Relaxed structures: GeSi3

Hydrostatic pressure was applied to GeSi3. The atoms and the lattice relaxed at each pressure.

GeSi3 (P-4m2), relaxed in revTPSS (VASP):
{"group": "P-4m2", "cell": {"a": 3.864, "c": 5.456}, "sites": [["Ge", "1b", 0.5, 0.5, 0], ["Si", "1d", 0, 0, 0.5], ["Si", "2g", 0, 0.5, 0.7449]]}

GeSi3 (P-4m2), at 1.5 GPa, relaxed in PBEsol (GPAW):
{"group": "P-4m2", "cell": {"a": 3.868, "c": 5.46}, "sites": [["Ge", "1b", 0.5, 0.5, 0], ["Si", "1d", 0, 0, 0.5], ["Si", "2g", 0, 0.5, 0.7443]]}

GeSi3 (P-4m2), at 1.5 GPa, relaxed in LDA (VASP):
{"group": "P-4m2", "cell": {"a": 3.849, "c": 5.431}, "sites": [["Ge", "1b", 0.5, 0.5, 0], ["Si", "1d", 0, 0, 0.5], ["Si", "2g", 0, 0.5, 0.7444]]}

GeSi3 (P-4m2), at 1.5 GPa, relaxed in revTPSS (VASP):
{"group": "P-4m2", "cell": {"a": 3.844, "c": 5.428}, "sites": [["Ge", "1b", 0.5, 0.5, 0], ["Si", "1d", 0, 0, 0.5], ["Si", "2g", 0, 0.5, 0.7449]]}

GeSi3 (P-4m2), at 3 GPa, relaxed in PBEsol (GPAW):
{"group": "P-4m2", "cell": {"a": 3.849, "c": 5.432}, "sites": [["Ge", "1b", 0.5, 0.5, 0], ["Si", "1d", 0, 0, 0.5], ["Si", "2g", 0, 0.5, 0.7443]]}

GeSi3 (P-4m2), at 3 GPa, relaxed in LDA (VASP):
{"group": "P-4m2", "cell": {"a": 3.83, "c": 5.404}, "sites": [["Ge", "1b", 0.5, 0.5, 0], ["Si", "1d", 0, 0, 0.5], ["Si", "2g", 0, 0.5, 0.7443]]}

GeSi3 (P-4m2), at 3 GPa, relaxed in revTPSS (VASP):
{"group": "P-4m2", "cell": {"a": 3.825, "c": 5.4}, "sites": [["Ge", "1b", 0.5, 0.5, 0], ["Si", "1d", 0, 0, 0.5], ["Si", "2g", 0, 0.5, 0.7449]]}

GeSi3 (P-4m2), at 6 GPa, relaxed in PBEsol (GPAW):
{"group": "P-4m2", "cell": {"a": 3.813, "c": 5.38}, "sites": [["Ge", "1b", 0.5, 0.5, 0], ["Si", "1d", 0, 0, 0.5], ["Si", "2g", 0, 0.5, 0.7443]]}

GeSi3 (P-4m2), at 6 GPa, relaxed in LDA (VASP):
{"group": "P-4m2", "cell": {"a": 3.795, "c": 5.354}, "sites": [["Ge", "1b", 0.5, 0.5, 0], ["Si", "1d", 0, 0, 0.5], ["Si", "2g", 0, 0.5, 0.7443]]}

GeSi3 (P-4m2), at 6 GPa, relaxed in revTPSS (VASP):
{"group": "P-4m2", "cell": {"a": 3.791, "c": 5.35}, "sites": [["Ge", "1b", 0.5, 0.5, 0], ["Si", "1d", 0, 0, 0.5], ["Si", "2g", 0, 0.5, 0.7449]]}
